Relaxed structures: Ni2GeSi

Films of Ni2GeSi with (010) faces were cut to different thicknesses. Each has the bulk's composition, and bare surfaces. Indices refer to the conventional cell of the ordered crystal (P21/m). The in-plane lattice was held at the bulk's, and all atoms relaxed.

The (010) surface of Ni2GeSi (P21/m), 5.1 Å film, relaxed in PBEsol (VASP):
12
Lattice="5.6643 -0.0001 0 -0.0091 5.2287 0 0 0 16.3705" pbc="T T F"
Ge 5.235 1.665 6.485
Ni 1.803 2.524 6.625
Si 3.181 4.293 6.675
Ni 1.12 5.181 6.667
Ni 4.569 0.051 8.185
Si 2.39 0.993 8.185
Ni 3.89 2.651 8.185
Ge 0.456 3.569 8.185
Ni 1.803 2.524 9.745
Si 3.181 4.293 9.696
Ni 1.12 5.181 9.704
Ge 5.235 1.665 9.886

The (010) surface of Ni2GeSi (P21/m), 6.7 Å film, relaxed in PBEsol (VASP):
16
Lattice="5.6643 -0.0001 0 -0.0091 5.2287 0 0 0 18.0557" pbc="T T F"
Ge 5.187 1.702 6.412
Ni 1.771 2.52 6.644
Si 3.152 4.304 6.649
Ni 1.096 5.213 6.664
Ni 4.531 0.05 8.149
Si 2.36 0.982 8.22
Ni 3.861 2.666 8.163
Ge 0.46 3.596 8.192
Si 3.296 4.246 9.836
Ge 5.195 1.633 9.863
Ni 1.794 2.563 9.893
Ni 1.124 5.179 9.907
Ni 4.559 0.016 11.392
Si 2.503 0.925 11.407
Ni 3.884 2.709 11.412
Ge 0.468 3.527 11.643

The (010) surface of Ni2GeSi (P21/m), 8.4 Å film, relaxed in PBEsol (VASP):
20
Lattice="5.6643 -0.0001 0 -0.0091 5.2287 0 0 0 19.741" pbc="T T F"
Ge 5.195 1.682 6.41
Ni 1.803 2.503 6.638
Si 3.154 4.285 6.678
Ni 1.109 5.214 6.684
Ni 4.549 0.031 8.168
Si 2.393 0.982 8.21
Ni 3.885 2.667 8.194
Ge 0.475 3.57 8.171
Ge 5.186 1.618 9.87
Ni 1.835 2.555 9.87
Si 3.311 4.273 9.87
Ni 1.145 5.191 9.87
Si 2.393 0.982 11.531
Ni 3.885 2.667 11.547
Ni 4.549 0.031 11.573
Ge 0.475 3.57 11.57
Ni 1.803 2.503 13.103
Si 3.154 4.285 13.063
Ni 1.109 5.214 13.057
Ge 5.195 1.682 13.331

The (010) surface of Ni2GeSi (P21/m), 10.1 Å film, relaxed in PBEsol (VASP):
24
Lattice="5.6643 -0.0001 0 -0.0091 5.2287 0 0 0 21.4262" pbc="T T F"
Ge 5.178 1.694 6.422
Ni 1.779 2.521 6.641
Si 3.146 4.291 6.649
Ni 1.084 5.212 6.685
Ni 4.526 0.036 8.169
Si 2.368 0.987 8.203
Ni 3.856 2.674 8.201
Ge 0.461 3.576 8.189
Ge 5.162 1.629 9.856
Ni 1.809 2.546 9.9
Si 3.277 4.279 9.856
Ni 1.121 5.205 9.879
Ni 4.534 0.024 11.548
Ni 3.846 2.683 11.526
Si 2.378 0.95 11.57
Ge 0.493 3.6 11.57
Ge 5.194 1.652 13.237
Ni 1.799 2.555 13.225
Si 3.287 4.242 13.224
Ni 1.129 5.193 13.257
Ni 4.571 0.016 14.741
Si 2.51 0.938 14.777
Ni 3.876 2.708 14.785
Ge 0.478 3.535 15.004
